Tetragonal Nb2RhNiCu2Al2 from first principles

Nb2RhNiCu2Al2 was modelled from Hf2RhNiCu2Al2 (P-4m2) by replacing Hf by Nb.

The DFT code relaxed the cell in r2SCAN, with the DFT code's soft PAW datasets, plane waves to 500 eV, Gaussian smearing of 0.1 eV. A copy was also relaxed with the hybrid HSE06 and PBEsol.

Computing times, on virtual CPUs of a shared AMD EPYC server
Method | k-points | One run
r2SCAN | 9×9×6 | 81 s on 1 CPU
PBEsol | 9×9×6 | 58 s on 1 CPU
r2SCAN+rVV10 | 9×9×6 | 52 s on 1 CPU
HSE06 | 7×7×5 | 66 s on 4 CPUs
One run is the wall time to compute the 8-atom cell from scratch, at fixed geometry with those k-points, plus any analysis of its bands, orbitals and charges, which differs between methods.

The properties listed below are for a state with no moment on Ni. The resistivity is only the part that phonons cause in a perfect, ordered crystal, by the Boltzmann equation with harmonic phonons and no thermal expansion. In tests, half of 74 compounds measured 1.1 to 2 times r2SCAN's value, or 1.2 to 2.1 times PBEsol's, in part from their defects. A quarter measured more, carbides often several times as much, and a few about a third less than was computed. The mean over directions is the inverse of the mean conductivity, and is near a polycrystal's value. HSE06 tends to make a metal's bands too wide and its moments too large, so a GGA is often nearer to measurement.

Property | Method and value
Formation energy (eV/atom) | r2SCAN gives −0.391, HSE06 gives −0.431, PBEsol gives −0.361
Volume per atom (Å³) | r2SCAN gives 14.01, HSE06 gives 13.99, PBEsol gives 13.83
Resistivity from phonons at 300 K (mean over directions), in μΩ cm | r2SCAN gives 67.7, PBEsol gives 65.3
Bulk modulus (GPa) | PBEsol gives 190

It has no band gap in r2SCAN. It has none in HSE06 either.

At 0 K, r2SCAN finds no imaginary vibration in a supercell of 144 atoms.

data_Nb2RhNiCu2Al2
_symmetry_space_group_name_H-M 'P-4m2'
_symmetry_Int_Tables_number 115
_cell_length_a 4.292
_cell_length_b 4.292
_cell_length_c 6.085
_cell_angle_alpha 90
_cell_angle_beta 90
_cell_angle_gamma 90
loop_
_atom_site_label
_atom_site_fract_x
_atom_site_fract_y
_atom_site_fract_z
Al1 0.5 0 0.2453
Ni1 0 0 0
Cu1 0.5 0.5 0
Cu2 0 0 0.5
Rh1 0.5 0.5 0.5
Nb1 0 0.5 0.2415